Relaxed structures: Hf3S4Se2

In a sheet of Hf3S4Se2, one Hf atom in 12 was replaced by V or Y. All runs used one cell of 36 atoms, in which the atoms and the in-plane lattice relaxed.

A sheet of Hf3S4Se2, relaxed in r2SCAN:
36
Lattice="12.7805 0 0 -6.3902 11.0682 0 0 0 16.0599" pbc="T T F"
Se 3.195 1.845 6.529
Se 9.585 1.845 6.529
Se 0 3.689 6.529
Se 6.39 3.689 6.529
Se 0 7.379 6.529
Se 6.39 7.379 6.529
Se -3.195 9.224 6.529
Se 3.195 9.224 6.529
S 0 0 6.721
S 6.39 0 6.721
S -3.195 5.534 6.721
S 3.195 5.534 6.721
Hf 4.279 0 8.137
Hf 10.67 0 8.137
Hf 1.055 1.828 8.137
Hf 7.446 1.828 8.137
Hf -2.14 3.706 8.137
Hf 4.251 3.706 8.137
Hf 1.084 5.534 8.137
Hf 7.474 5.534 8.137
Hf -2.14 7.362 8.137
Hf 4.251 7.362 8.137
Hf -5.335 9.24 8.137
Hf 1.055 9.24 8.137
S 2.147 0 9.535
S 8.537 0 9.535
S -1.073 1.859 9.535
S 5.317 1.859 9.535
S 2.122 3.675 9.535
S 8.512 3.675 9.535
S -1.048 5.534 9.535
S 5.342 5.534 9.535
S -4.269 7.393 9.535
S 2.122 7.393 9.535
S -1.073 9.209 9.535
S 5.317 9.209 9.535

A sheet of Hf3S4Se2, relaxed in PBEsol:
36
Lattice="12.5862 0 0 -6.2931 10.9 0 0 0 16.0599" pbc="T T F"
Se 3.147 1.817 6.512
Se 9.44 1.817 6.512
Se 0 3.633 6.512
Se 6.293 3.633 6.512
Se 0 7.267 6.512
Se 6.293 7.267 6.512
Se -3.147 9.083 6.512
Se 3.147 9.083 6.512
S 0 0 6.704
S 6.293 0 6.704
S -3.147 5.45 6.704
S 3.147 5.45 6.704
Hf 4.214 0 8.139
Hf 10.507 0 8.139
Hf 1.04 1.801 8.139
Hf 7.333 1.801 8.139
Hf -2.107 3.649 8.139
Hf 4.186 3.649 8.139
Hf 1.067 5.45 8.139
Hf 7.36 5.45 8.139
Hf -2.107 7.251 8.139
Hf 4.186 7.251 8.139
Hf -5.253 9.099 8.139
Hf 1.04 9.099 8.139
S 2.114 0 9.55
S 8.407 0 9.55
S -1.057 1.831 9.55
S 5.236 1.831 9.55
S 2.09 3.619 9.55
S 8.383 3.619 9.55
S -1.033 5.45 9.55
S 5.261 5.45 9.55
S -4.204 7.281 9.55
S 2.09 7.281 9.55
S -1.057 9.069 9.55
S 5.236 9.069 9.55

A sheet of Hf3S4Se2, relaxed in r2SCAN+D3(BJ):
36
Lattice="12.734 0 0 -6.367 11.028 0 0 0 16.0599" pbc="T T F"
Se 3.183 1.838 6.525
Se 9.55 1.838 6.525
Se 0 3.676 6.525
Se 6.367 3.676 6.525
Se 0 7.352 6.525
Se 6.367 7.352 6.525
Se -3.183 9.19 6.525
Se 3.184 9.19 6.525
S 0 0 6.716
S 6.367 0 6.716
S -3.183 5.514 6.716
S 3.183 5.514 6.716
Hf 4.263 0 8.137
Hf 10.63 0 8.137
Hf 1.052 1.822 8.137
Hf 7.419 1.822 8.137
Hf -2.132 3.692 8.137
Hf 4.235 3.692 8.137
Hf 1.08 5.514 8.137
Hf 7.447 5.514 8.137
Hf -2.132 7.336 8.137
Hf 4.235 7.336 8.137
Hf -5.315 9.206 8.137
Hf 1.052 9.206 8.137
S 2.139 0 9.539
S 8.506 0 9.539
S -1.069 1.852 9.539
S 5.298 1.852 9.539
S 2.114 3.662 9.539
S 8.481 3.662 9.539
S -1.045 5.514 9.539
S 5.322 5.514 9.539
S -4.253 7.366 9.539
S 2.114 7.366 9.539
S -1.069 9.176 9.539
S 5.298 9.176 9.539

A sheet of Hf3S4Se2, relaxed in HSE06:
36
Lattice="12.773 0 0 -6.3865 11.0617 0 0 0 16.0599" pbc="T T F"
Se 3.193 1.844 6.524
Se 9.58 1.844 6.524
Se 0 3.687 6.524
Se 6.387 3.687 6.524
Se 0 7.374 6.524
Se 6.386 7.374 6.524
Se -3.193 9.218 6.524
Se 3.193 9.218 6.524
S 0 0 6.718
S 6.386 0 6.718
S -3.193 5.531 6.718
S 3.193 5.531 6.718
Hf 4.277 0 8.137
Hf 10.663 0 8.137
Hf 1.055 1.827 8.137
Hf 7.441 1.827 8.137
Hf -2.138 3.704 8.137
Hf 4.248 3.704 8.137
Hf 1.083 5.531 8.137
Hf 7.47 5.531 8.137
Hf -2.138 7.358 8.137
Hf 4.248 7.358 8.137
Hf -5.332 9.235 8.137
Hf 1.055 9.235 8.137
S 2.146 0 9.538
S 8.532 0 9.538
S -1.073 1.858 9.538
S 5.314 1.858 9.538
S 2.12 3.673 9.538
S 8.507 3.673 9.538
S -1.048 5.531 9.538
S 5.339 5.531 9.538
S -4.266 7.389 9.538
S 2.12 7.389 9.538
S -1.073 9.204 9.538
S 5.314 9.204 9.538

A sheet of Hf3S4Se2, relaxed in HISS:
36
Lattice="12.7806 0 0 -6.3903 11.0683 0 0 0 16.0599" pbc="T T F"
Se 3.195 1.845 6.539
Se 9.585 1.845 6.539
Se 0 3.689 6.539
Se 6.39 3.689 6.539
Se 0 7.379 6.539
Se 6.39 7.379 6.539
Se -3.195 9.224 6.539
Se 3.195 9.224 6.539
S 0 0 6.731
S 6.39 0 6.731
S -3.195 5.534 6.731
S 3.195 5.534 6.731
Hf 4.279 0 8.136
Hf 10.67 0 8.136
Hf 1.055 1.828 8.136
Hf 7.446 1.828 8.136
Hf -2.14 3.706 8.136
Hf 4.251 3.706 8.136
Hf 1.084 5.534 8.136
Hf 7.475 5.534 8.136
Hf -2.14 7.362 8.136
Hf 4.251 7.362 8.136
Hf -5.335 9.24 8.136
Hf 1.055 9.24 8.136
S 2.147 0 9.525
S 8.537 0 9.525
S -1.073 1.859 9.525
S 5.317 1.859 9.525
S 2.122 3.675 9.525
S 8.512 3.675 9.525
S -1.049 5.534 9.525
S 5.342 5.534 9.525
S -4.268 7.393 9.525
S 2.122 7.393 9.525
S -1.073 9.209 9.525
S 5.317 9.209 9.525

V substituting for Hf in a sheet of Hf3S4Se2, 1 in 12, spin-polarized, relaxed in r2SCAN:
36
Lattice="12.7011 -0.0094 0 -6.3587 10.9948 0 0 0 16.0599" pbc="T T F"
Se 3.085 1.825 6.545
Se 9.541 1.824 6.525
Se 0.038 3.585 6.545
Se 6.328 3.653 6.519
Se 0 7.307 6.519
Se 6.355 7.349 6.529
Se -3.191 9.174 6.525
Se 3.187 9.178 6.529
S 6.334 -0.003 6.717
S -3.17 5.484 6.717
S 3.166 5.484 6.711
S 0.05 0.087 6.756
V 1.043 1.807 8.036
Hf 7.39 1.811 8.131
Hf 4.187 3.663 8.149
Hf 1.079 5.457 8.149
Hf 7.424 5.489 8.127
Hf -2.127 7.305 8.131
Hf 4.223 7.315 8.13
Hf 1.042 9.174 8.127
Hf 4.217 0.007 8.163
Hf 10.626 0.026 8.177
Hf -2.103 3.655 8.163
Hf -5.29 9.215 8.177
S 8.487 -0.002 9.546
S 2.085 0.093 9.501
S -0.962 1.852 9.501
S 2.04 3.534 9.473
S 8.46 3.643 9.541
S 5.295 5.482 9.536
S -4.245 7.349 9.546
S 2.1 7.327 9.536
S -1.075 9.148 9.541
S 5.28 1.846 9.55
S -1.041 5.495 9.55
S 5.279 9.144 9.555

V substituting for Hf in a sheet of Hf3S4Se2, 1 in 12, spin-polarized, relaxed in PBEsol:
36
Lattice="12.4863 -0.0067 0 -6.249 10.8101 0 0 0 16.0599" pbc="T T F"
Se 3.023 1.794 6.526
Se 9.387 1.801 6.504
Se 0.042 3.514 6.526
Se 6.218 3.59 6.503
Se 0 7.18 6.503
Se 6.253 7.223 6.506
Se -3.134 9.03 6.504
Se 3.129 9.026 6.506
S 6.222 -0.003 6.703
S 0.051 0.089 6.731
S -3.114 5.387 6.703
S 3.109 5.385 6.687
V 1.038 1.798 8.034
Hf 7.265 1.78 8.135
Hf 7.303 5.401 8.134
Hf -2.091 7.182 8.135
Hf 4.154 7.195 8.123
Hf 1.026 9.025 8.134
Hf 4.133 0.012 8.174
Hf 10.46 0.029 8.169
Hf -2.057 3.585 8.174
Hf 4.116 3.602 8.155
Hf 1.062 5.365 8.155
Hf -5.205 9.073 8.169
S 2.032 0.109 9.516
S -0.921 1.814 9.516
S 1.998 3.461 9.491
S 8.348 -0.003 9.56
S 5.193 1.817 9.573
S 8.321 3.58 9.56
S -1.022 5.406 9.573
S 5.202 5.391 9.552
S -4.177 7.228 9.56
S 2.068 7.2 9.552
S -1.06 8.997 9.56
S 5.189 8.987 9.569

V substituting for Hf in a sheet of Hf3S4Se2, 1 in 12, spin-polarized, relaxed in r2SCAN+D3(BJ):
36
Lattice="12.655 -0.0091 0 -6.3354 10.955 0 0 0 16.0599" pbc="T T F"
Se 3.072 1.819 6.541
Se 9.507 1.817 6.521
Se 0.04 3.57 6.541
Se 6.304 3.64 6.515
Se 0.001 7.28 6.515
Se 6.332 7.324 6.526
Se -3.18 9.142 6.521
Se 3.177 9.146 6.526
S 6.311 -0.003 6.712
S -3.158 5.464 6.712
S 3.155 5.464 6.708
S 0.051 0.088 6.752
V 1.037 1.797 8.038
Hf 7.363 1.806 8.13
Hf 4.171 3.649 8.15
Hf 1.075 5.437 8.15
Hf 7.397 5.47 8.127
Hf -2.118 7.28 8.13
Hf 4.208 7.288 8.131
Hf 1.039 9.141 8.127
Hf 4.201 0.008 8.161
Hf 10.586 0.025 8.177
Hf -2.094 3.642 8.161
Hf -5.271 9.181 8.177
S 8.456 -0.001 9.55
S 2.076 0.094 9.505
S -0.957 1.845 9.505
S 2.032 3.52 9.477
S 8.43 3.63 9.545
S 5.276 5.462 9.541
S -4.229 7.322 9.55
S 2.092 7.3 9.541
S -1.071 9.116 9.545
S 5.261 1.839 9.554
S -1.038 5.476 9.554
S 5.26 9.111 9.56

V substituting for Hf in a sheet of Hf3S4Se2, 1 in 12, spin-polarized, relaxed in HSE06:
36
Lattice="12.6977 -0.0124 0 -6.3596 10.9904 0 0 0 16.0599" pbc="T T F"
Se 9.529 1.82 6.523
Se 6.328 3.646 6.513
Se -0.006 7.303 6.513
Se 6.351 7.344 6.526
Se -3.188 9.163 6.523
Se 3.185 9.172 6.526
Se 3.069 1.819 6.55
Se 0.041 3.567 6.55
S 6.335 -0.006 6.715
S -3.172 5.483 6.715
S 3.166 5.483 6.708
S 0.061 0.106 6.762
V 1.048 1.815 8.093
Hf 7.393 1.806 8.137
Hf 4.192 3.653 8.13
Hf 1.068 5.457 8.13
Hf 7.42 5.487 8.131
Hf -2.132 7.306 8.137
Hf 4.218 7.306 8.133
Hf 1.042 9.169 8.131
Hf 4.219 0.007 8.153
Hf 10.631 0.022 8.166
Hf -2.104 3.657 8.153
Hf -5.296 9.217 8.166
S 8.488 -0.005 9.548
S 2.082 0.098 9.506
S 5.273 1.845 9.55
S -0.956 1.852 9.506
S 2.033 3.521 9.469
S 8.458 3.639 9.545
S -1.039 5.489 9.55
S 5.289 5.474 9.537
S -4.248 7.349 9.548
S 2.096 7.317 9.537
S -1.077 9.144 9.545
S 5.278 9.142 9.554

Y substituting for Hf in a sheet of Hf3S4Se2, 1 in 12, relaxed in r2SCAN:
36
Lattice="12.8242 0.0044 0 -6.4082 11.1083 0 0 0 16.0599" pbc="T T F"
Se 9.613 1.85 6.516
Se 3.308 1.858 6.526
Se 6.43 3.708 6.51
Se -0.045 3.793 6.526
Se -0.004 7.422 6.51
Se 6.41 7.398 6.514
Se -3.204 9.25 6.516
Se 3.202 9.25 6.514
S 6.423 0.002 6.7
S -3.21 5.563 6.7
S 3.214 5.566 6.699
S 6.362 11.02 6.723
Hf 7.47 1.834 8.129
Hf 4.27 3.733 8.139
Hf 10.673 3.726 8.138
Hf 1.098 5.564 8.139
Hf 7.507 5.557 8.119
Hf -2.147 7.386 8.129
Hf 4.267 7.391 8.13
Hf 1.059 9.279 8.119
Hf 7.472 9.274 8.147
Hf -2.11 11.106 8.138
Hf 4.295 11.108 8.147
Y 1.063 1.841 8.255
S 5.348 1.869 9.527
S 8.513 3.697 9.517
S -1.055 5.566 9.527
S 5.383 5.578 9.518
S 8.553 7.392 9.522
S 2.139 7.451 9.518
S -1.055 9.221 9.517
S 5.327 9.227 9.539
S 2.125 11.103 9.522
S 11.557 1.869 9.593
S 2.228 3.86 9.599
S -4.16 10.943 9.593

Y substituting for Hf in a sheet of Hf3S4Se2, 1 in 12, relaxed in PBEsol:
36
Lattice="12.6258 0.0042 0 -6.3093 10.9364 0 0 0 16.0599" pbc="T T F"
Se 3.237 1.83 6.52
Se 9.466 1.822 6.499
Se 6.327 3.648 6.489
Se -0.034 3.718 6.52
Se -0.004 7.304 6.489
Se 6.312 7.288 6.493
Se -3.156 9.109 6.499
Se 3.156 9.11 6.493
S 6.32 0.004 6.678
S -3.157 5.476 6.678
S 3.163 5.479 6.681
S 6.273 10.865 6.718
Hf 7.354 1.805 8.127
Hf 4.206 3.675 8.14
Hf 10.506 3.668 8.14
Hf 1.08 5.48 8.14
Hf 7.389 5.47 8.112
Hf -2.114 7.272 8.127
Hf 4.201 7.276 8.127
Hf 1.043 9.134 8.112
Hf 7.356 9.127 8.15
Hf -2.076 10.933 8.14
Hf 4.226 10.934 8.15
Y 1.046 1.812 8.292
S 5.266 1.84 9.54
S 8.379 3.64 9.528
S -1.04 5.481 9.54
S 5.301 5.495 9.529
S 2.108 7.338 9.529
S 8.422 7.274 9.534
S -1.037 9.076 9.528
S 2.089 10.931 9.534
S 11.366 1.84 9.616
S 2.2 3.811 9.621
S 5.244 9.084 9.551
S -4.09 10.764 9.616

Y substituting for Hf in a sheet of Hf3S4Se2, 1 in 12, relaxed in r2SCAN+D3(BJ):
36
Lattice="12.7783 0.0042 0 -6.3855 11.0684 0 0 0 16.0599" pbc="T T F"
Se 9.579 1.844 6.512
Se 3.292 1.852 6.524
Se 6.406 3.694 6.506
Se -0.042 3.777 6.524
Se -0.004 7.395 6.506
Se 6.388 7.373 6.509
Se -3.193 9.218 6.512
Se 3.191 9.219 6.509
S 6.399 0.002 6.695
S -3.198 5.543 6.695
S 3.202 5.546 6.695
S 6.341 10.983 6.72
Hf 7.443 1.826 8.128
Hf 4.255 3.718 8.139
Hf 10.634 3.71 8.138
Hf 1.093 5.544 8.139
Hf 7.479 5.536 8.117
Hf -2.14 7.359 8.128
Hf 4.251 7.363 8.128
Hf 1.055 9.245 8.117
Hf 7.444 9.24 8.147
Hf -2.104 11.065 8.138
Hf 4.28 11.067 8.147
Y 1.059 1.834 8.262
S 5.329 1.862 9.531
S 8.482 3.684 9.52
S -1.052 5.546 9.531
S 5.364 5.559 9.521
S 2.133 7.425 9.521
S 8.523 7.365 9.525
S -1.051 9.188 9.52
S 5.309 9.195 9.542
S 2.117 11.063 9.525
S 11.514 1.862 9.599
S 2.221 3.848 9.605
S -4.144 10.903 9.599

Y substituting for Hf in a sheet of Hf3S4Se2, 1 in 12, relaxed in HSE06:
36
Lattice="12.8287 -0.0231 0 -6.4343 11.0985 0 0 0 16.0599" pbc="T T F"
Se 3.307 1.84 6.521
Se 9.613 1.818 6.512
Se 6.417 3.684 6.506
Se -0.06 3.784 6.521
Se -0.018 7.399 6.506
Se 6.398 7.362 6.509
Se -3.232 9.235 6.512
Se 3.176 9.222 6.509
S 3.2 5.543 6.696
S 9.602 5.531 6.698
S 6.338 10.977 6.722
S -0.011 11.082 6.698
Hf 7.469 1.815 8.126
Hf 4.264 3.717 8.141
Hf 10.671 3.695 8.141
Hf 7.499 5.53 8.122
Hf 1.088 5.551 8.141
Hf -2.163 7.376 8.126
Hf 4.253 7.367 8.125
Hf 1.04 9.259 8.122
Hf -2.135 11.089 8.141
Y 1.06 1.835 8.248
Hf 7.455 9.239 8.151
Hf 4.273 11.076 8.151
S 5.349 1.857 9.532
S 8.51 3.673 9.521
S -1.066 5.561 9.532
S 5.373 5.56 9.522
S 2.128 7.433 9.522
S 8.544 7.362 9.528
S -1.074 9.206 9.521
S 5.31 9.197 9.543
S 2.104 11.08 9.528
S 11.564 1.844 9.595
S 2.22 3.846 9.599
S -4.185 10.937 9.595
